Relaxed structures: TaS2

The amount of Bi in TaS2 was varied, by putting it in place of one Ta atom in cells of 54, 24 and 12 atoms. In each cell the atoms and the lattice relaxed.

TaS2 (P63/mmc), relaxed in LDA (ABINIT):
{"group": "P6_3/mmc", "cell": {"a": 3.267, "c": 11.547}, "sites": [["S", "4f", "1/3", "2/3", 0.1159], ["Ta", "2b", 0, 0, 0.25]]}

Bi substituting for Ta in TaS2 (P63/mmc), 5.56% Bi, relaxed in r2SCAN+D3(BJ) (our DFT code):
{"group": "P-6m2", "cell": {"a": 10.057, "c": 12.124}, "sites": [["Bi", "1a", 0, 0, 0], ["S", "6n", 0.1153, 0.5576, 0.1293], ["S", "6n", 0.1249, 0.2498, 0.1305], ["S", "6n", 0.2202, 0.1101, 0.3696], ["S", "6n", 0.2224, 0.4448, 0.3747], ["S", "6n", 0.4432, 0.2216, 0.1273], ["S", "6n", 0.5543, 0.1086, 0.3744], ["Ta", "1b", 0, 0, 0.5], ["Ta", "1c", "1/3", "2/3", 0], ["Ta", "1d", "1/3", "2/3", 0.5], ["Ta", "1e", "2/3", "1/3", 0], ["Ta", "1f", "2/3", "1/3", 0.5], ["Ta", "6l", 0.0003, 0.3435, 0], ["Ta", "6m", 0.3294, 0.0049, 0.5]]}

Bi substituting for Ta in TaS2 (P63/mmc), 5.56% Bi, relaxed in rVV10 (our DFT code):
{"group": "P-6m2", "cell": {"a": 10.196, "c": 12.137}, "sites": [["Bi", "1a", 0, 0, 0], ["S", "6n", 0.1151, 0.5576, 0.131], ["S", "6n", 0.1255, 0.2509, 0.1328], ["S", "6n", 0.2202, 0.1101, 0.3689], ["S", "6n", 0.222, 0.4439, 0.3731], ["S", "6n", 0.4432, 0.2216, 0.1288], ["S", "6n", 0.5549, 0.1098, 0.3715], ["Ta", "1b", 0, 0, 0.5], ["Ta", "1c", "1/3", "2/3", 0], ["Ta", "1d", "1/3", "2/3", 0.5], ["Ta", "1e", "2/3", "1/3", 0], ["Ta", "1f", "2/3", "1/3", 0.5], ["Ta", "6l", 0.0008, 0.3431, 0], ["Ta", "6m", 0.3332, 0.0055, 0.5]]}

Bi substituting for Ta in TaS2 (P63/mmc), 5.56% Bi, relaxed in HSE06+D3(BJ) (our DFT code):
{"group": "P-6m2", "cell": {"a": 9.935, "c": 11.612}, "sites": [["Bi", "1a", 0, 0, 0], ["S", "6n", 0.1159, 0.5579, 0.1344], ["S", "6n", 0.1251, 0.2501, 0.1348], ["S", "6n", 0.22, 0.11, 0.3632], ["S", "6n", 0.2226, 0.4452, 0.3694], ["S", "6n", 0.445, 0.2225, 0.1344], ["S", "6n", 0.5538, 0.1076, 0.3698], ["Ta", "1b", 0, 0, 0.5], ["Ta", "1c", "1/3", "2/3", 0], ["Ta", "1d", "1/3", "2/3", 0.5], ["Ta", "1e", "2/3", "1/3", 0], ["Ta", "1f", "2/3", "1/3", 0.5], ["Ta", "6l", 0.3451, 0.0035, 0], ["Ta", "6m", 0.3273, 0.0048, 0.5]]}

Bi substituting for Ta in TaS2 (P63/mmc), 12.5% Bi, relaxed in r2SCAN+D3(BJ) (our DFT code):
{"group": "P-6m2", "cell": {"a": 6.785, "c": 12.138}, "sites": [["Bi", "1a", 0, 0, 0], ["S", "2h", "1/3", "2/3", 0.378], ["S", "2i", "2/3", "1/3", 0.1226], ["S", "6n", 0.1814, 0.3629, 0.1342], ["S", "6n", 0.3301, 0.165, 0.3727], ["Ta", "1b", 0, 0, 0.5], ["Ta", "3j", 0.018, 0.509, 0], ["Ta", "3k", 0.5061, 0.0123, 0.5]]}

Bi substituting for Ta in TaS2 (P63/mmc), 12.5% Bi, relaxed in rVV10 (our DFT code):
{"group": "P-6m2", "cell": {"a": 6.88, "c": 12.145}, "sites": [["Bi", "1a", 0, 0, 0], ["S", "2h", "1/3", "2/3", 0.3762], ["S", "2i", "2/3", "1/3", 0.1245], ["S", "6n", 0.1821, 0.3642, 0.136], ["S", "6n", 0.3305, 0.1652, 0.371], ["Ta", "1b", 0, 0, 0.5], ["Ta", "3j", 0.0162, 0.5081, 0], ["Ta", "3k", 0.5056, 0.0113, 0.5]]}

Bi substituting for Ta in TaS2 (P63/mmc), 12.5% Bi, relaxed in HSE06+D3(BJ) (our DFT code):
{"group": "P-6m2", "cell": {"a": 6.699, "c": 11.655}, "sites": [["Bi", "1a", 0, 0, 0], ["S", "2h", "1/3", "2/3", 0.3738], ["S", "2i", "2/3", "1/3", 0.1273], ["S", "6n", 0.1813, 0.3626, 0.1397], ["S", "6n", 0.329, 0.1645, 0.3672], ["Ta", "1b", 0, 0, 0.5], ["Ta", "3j", 0.0188, 0.5094, 0], ["Ta", "3k", 0.5068, 0.0135, 0.5]]}

Bi substituting for Ta in TaS2 (P63/mmc), 25% Bi, relaxed in r2SCAN+D3(BJ) (our DFT code):
12
Lattice="3.3891 0 0 -1.6945 2.935 0 0 0 24.7136" pbc="T T T"
S 0 1.957 1.235
Bi 0 0 3.089
S 0 1.957 4.943
S 1.695 0.978 7.896
Ta 0 0 9.427
S 1.695 0.978 10.957
S 0 1.957 13.916
Ta 0 0 15.446
S 0 1.957 16.976
S 1.695 0.978 19.935
Ta 0 0 21.465
S 1.695 0.978 22.996

Bi substituting for Ta in TaS2 (P63/mmc), 25% Bi, relaxed in rVV10 (our DFT code):
12
Lattice="3.4336 0 0 -1.7168 2.9736 0 0 0 24.8462" pbc="T T T"
S 0 1.982 1.183
Bi 0 0 3.106
S 0 1.982 5.029
S 1.717 0.991 7.951
Ta 0 0 9.505
S 1.717 0.991 11.058
S 0 1.982 13.976
Ta 0 0 15.529
S 0 1.982 17.082
S 1.717 0.991 20
Ta 0 0 21.553
S 1.717 0.991 23.107

Bi substituting for Ta in TaS2 (P63/mmc), 25% Bi, relaxed in LDA (ABINIT):
12
Lattice="3.3306 0 0 -1.6653 2.8844 0 0 0 23.743" pbc="T T T"
S 0 1.923 1.066
Bi 0 0 2.968
S 0 1.923 4.87
S 1.665 0.961 7.567
Ta 0 0 9.097
S 1.665 0.961 10.623
S 0 1.923 13.312
Ta 0 0 14.839
S 0 1.923 16.367
S 1.665 0.961 19.056
Ta 0 0 20.582
S 1.665 0.961 22.111

Bi substituting for Ta in TaS2 (P63/mmc), 25% Bi, relaxed in HSE06+D3(BJ) (our DFT code):
12
Lattice="3.3426 0 0 -1.6713 2.8948 0 0 0 23.7442" pbc="T T T"
S 0 1.93 1.135
Bi 0 0 2.968
S 0 1.93 4.801
S 1.671 0.965 7.528
Ta 0 0 9.062
S 1.671 0.965 10.594
S 0 1.93 13.308
Ta 0 0 14.84
S 0 1.93 16.372
S 1.671 0.965 19.086
Ta 0 0 20.618
S 1.671 0.965 22.152

Bi substituting for Ta in TaS2 (P63/mmc), 25% Bi, relaxed in optB88-vdW (CP2K):
12
Lattice="3.4105 0 0 -1.7053 2.9536 0 0 0 24.8937" pbc="T T T"
S 0 1.969 1.19
Bi 0 0 3.112
S 0 1.969 5.033
S 1.705 0.985 7.984
Ta 0 0 9.527
S 1.705 0.985 11.068
S 0 1.969 14.017
Ta 0 0 15.559
S 0 1.969 17.1
S 1.705 0.985 20.049
Ta 0 0 21.59
S 1.705 0.985 23.133
